Relaxed structures: Al3BN4

In strained Al3BN4, one Al atom in 12 (site 2 of 2) was replaced by Be or Si. All runs used one cell of 32 atoms, in which the atoms and the lattice normal to the strained plane relaxed.

Al3BN4 (P-42m), under +2.4% of biaxial strain in the (001) plane, relaxed in r2SCAN (VASP):
{"group": "P-42m", "cell": {"a": 4.296, "c": 4.088}, "sites": [["Al", "1b", 0.5, 0.5, 0.5], ["Al", "2e", 0, 0.5, 0], ["B", "1c", 0, 0, 0.5], ["N", "4n", 0.2291, 0.2291, 0.2716]]}

Be substituting for Al (site 2 of 2) in Al3BN4 (P-42m), under +2.4% of biaxial strain in the (001) plane, 1 in 12, spin-polarized, relaxed in PBEsol (Quantum ESPRESSO):
{"group": "I-42m", "cell": {"a": 8.593, "c": 8.063}, "sites": [["Al", "2b", 0, 0, 0.5], ["Al", "4c", 0, 0.5, 0], ["Al", "16j", 0.001, 0.2471, 0.2456], ["B", "8i", 0.2493, 0.2493, 0.0007], ["Be", "2a", 0, 0, 0], ["N", "8i", 0.1341, 0.1341, 0.8938], ["N", "8i", 0.1364, 0.1364, 0.3859], ["N", "16j", 0.1354, 0.362, 0.6144]]}

Be substituting for Al (site 2 of 2) in Al3BN4 (P-42m), under +2.4% of biaxial strain in the (001) plane, 1 in 12, spin-polarized, relaxed in r2SCAN (VASP):
{"group": "I-42m", "cell": {"a": 8.593, "c": 8.054}, "sites": [["Al", "2b", 0, 0, 0.5], ["Al", "4c", 0, 0.5, 0], ["Al", "16j", 0.0012, 0.2475, 0.2457], ["B", "8i", 0.2495, 0.2495, 0.0007], ["Be", "2a", 0, 0, 0], ["N", "8i", 0.1342, 0.1342, 0.8927], ["N", "8i", 0.1351, 0.1351, 0.3846], ["N", "16j", 0.1343, 0.3628, 0.6153]]}

Si substituting for Al (site 2 of 2) in Al3BN4 (P-42m), under +2.4% of biaxial strain in the (001) plane, 1 in 12, relaxed in PBEsol (Quantum ESPRESSO):
32
Lattice="-4.2964 -4.2491 -4.1025 4.2964 -4.3437 4.2004 -4.2964 4.2491 4.1025" pbc="T T T"
Al -2.169 -4.268 -2.016
Al -2.219 -2.118 -0.017
Al -4.277 -0.024 0.02
Al -0.045 -8.51 0.058
N -1.363 -0.785 0.887
N -3.315 -3.147 1.137
N -5.287 -1.174 1.12
N 0.992 -7.383 1.184
N -0.94 -5.47 1.173
N -3.331 1.156 1.226
N 0.929 -3.12 1.26
B 0.279 -6.166 1.839
Al -2.155 -4.315 2.136
B -4.308 -2.165 2.061
Si -2.279 -0.019 2.087
B -4.308 2.128 2.112
B 0.279 -2.464 2.432
N -3.331 -1.194 2.947
N 0.929 -5.51 3.011
N -5.226 -3.084 2.978
N -3.315 3.109 3.037
N -0.94 -3.161 3.098
N 0.992 -1.247 3.087
N -5.287 1.137 3.053
N -1.363 0.747 3.286
Al 2.177 -2.256 4.211
Al -2.119 -2.125 4.162
Al -0.045 -0.12 4.213
Al -4.277 -0.014 4.153
Al -2.219 2.08 4.19
N -0.929 -1.297 5.395
Al -2.116 -0.066 6.238

Si substituting for Al (site 2 of 2) in Al3BN4 (P-42m), under +2.4% of biaxial strain in the (001) plane, 1 in 12, relaxed in r2SCAN (VASP):
32
Lattice="-4.2964 -4.2464 -4.0885 4.2964 -4.3464 4.1917 -4.2964 4.2464 4.0885" pbc="T T T"
Al -2.17 -4.267 -2.008
Al -2.218 -2.117 -0.011
Al -4.281 -0.022 0.017
Al -0.05 -8.513 0.069
N -1.364 -0.787 0.886
N -3.308 -3.158 1.127
N -5.298 -1.167 1.109
N 0.997 -7.388 1.18
N -0.946 -5.465 1.169
N -3.324 1.148 1.216
N 0.934 -3.125 1.251
B 0.289 -6.158 1.835
Al -2.154 -4.317 2.132
B -4.309 -2.169 2.062
Si -2.272 -0.02 2.081
B -4.309 2.129 2.099
B 0.289 -2.476 2.43
N -3.324 -1.188 2.946
N 0.934 -5.509 3.013
N -5.232 -3.094 2.98
N -3.308 3.117 3.035
N -0.946 -3.168 3.096
N 0.997 -1.245 3.085
N -5.298 1.126 3.052
N -1.364 0.746 3.276
Al -4.281 -0.018 4.144
Al 2.176 -2.256 4.199
Al -2.121 -2.131 4.155
Al -0.05 -0.121 4.196
Al -2.218 2.076 4.173
N -0.935 -1.292 5.374
Al -2.121 -0.07 6.221
